Crystal record: MgHgZn8Se6Te4 (C2)

This crystal was derived from CdZn4Se3Te2 (Imm2; itself made from CdZn4Se5 by substitution) by replacing 50% of the Cd by Hg in an ordered pattern, then replacing Cd by Mg.

We optimised the atoms and lattice with plane-wave HSE06 in VASP, keeping the symmetry. For comparison we relaxed it with r2SCAN (VASP) and the machine-learned potential PET-OMat-S.

Computing times, on virtual CPUs of a shared Intel Xeon server
Method | k-points | One run
HSE06 (VASP) | 2×2×2 | 7.4 min on 16 CPUs
r2SCAN (VASP) | 4×4×4 | 3.3 min on 16 CPUs
r2SCANh (VASP) | 2×2×2 | 5.5 min on 16 CPUs
PET-OMat-S | n/a | under 1 s on 1 CPU
One run is the wall time to compute the 20-atom cell from scratch, at fixed geometry with those k-points, plus any analysis of its bands, orbitals and charges, which differs between methods. Semilocal runs correct the energies, forces and stresses of HSE06 (VASP) for a coarse k-mesh, and a single run's time leaves them out.

Spin-orbit coupling is left out of the properties listed below, though the crystal holds Hg and Te. The HSE06 k-mesh is coarse, which can put its gap about 0.1 eV off.

data_MgHgZn8Se6Te4
_symmetry_space_group_name_H-M 'C2'
_symmetry_Int_Tables_number 5
_cell_length_a 5.935
_cell_length_b 29.874
_cell_length_c 5.934
_cell_angle_alpha 90
_cell_angle_beta 90.24
_cell_angle_gamma 90
loop_
_atom_site_label
_atom_site_fract_x
_atom_site_fract_y
_atom_site_fract_z
Zn1 0 0.6101 0.5
Zn2 0 0.1101 0
Zn3 0 0.7015 0
Zn4 0 0.2012 0.5
Zn5 0 0.7926 0.5
Zn6 0 0.2926 0
Zn7 0 0.8986 0
Zn8 0 0.3985 0.5
Se1 0.2498 0.2469 0.7497
Se2 0.2518 0.4443 0.7481
Se3 0.2508 0.156 0.2492
Hg1 0 0.5004 0
Mg1 0 0.9938 0.5
Te1 0.25 0.3457 0.2498
Te2 0.2388 0.0574 0.7388

At 0 K, PET-OMat-S finds no imaginary vibration in a supercell of 80 atoms.

Method | Band gap (eV) | Formation energy (eV/atom) | Volume per atom (Å³) | Bulk modulus (GPa)
HSE06 | 1.70 | −0.743 | 26.31 | n/a
r2SCAN | 1.27 | −0.711 | 25.99 | n/a
PET-OMat-S | n/a | −0.596 | 26.97 | 47

In HSE06 the gap is direct; the valence edge is mainly Te p and Se p; the conduction edge is mainly Zn s and Se s. Local-orbital LDA in the program GPAW disagrees on the band gap, giving 0.59 eV. PBEsol in the program GPAW disagrees on the band gap, giving 0.77 eV.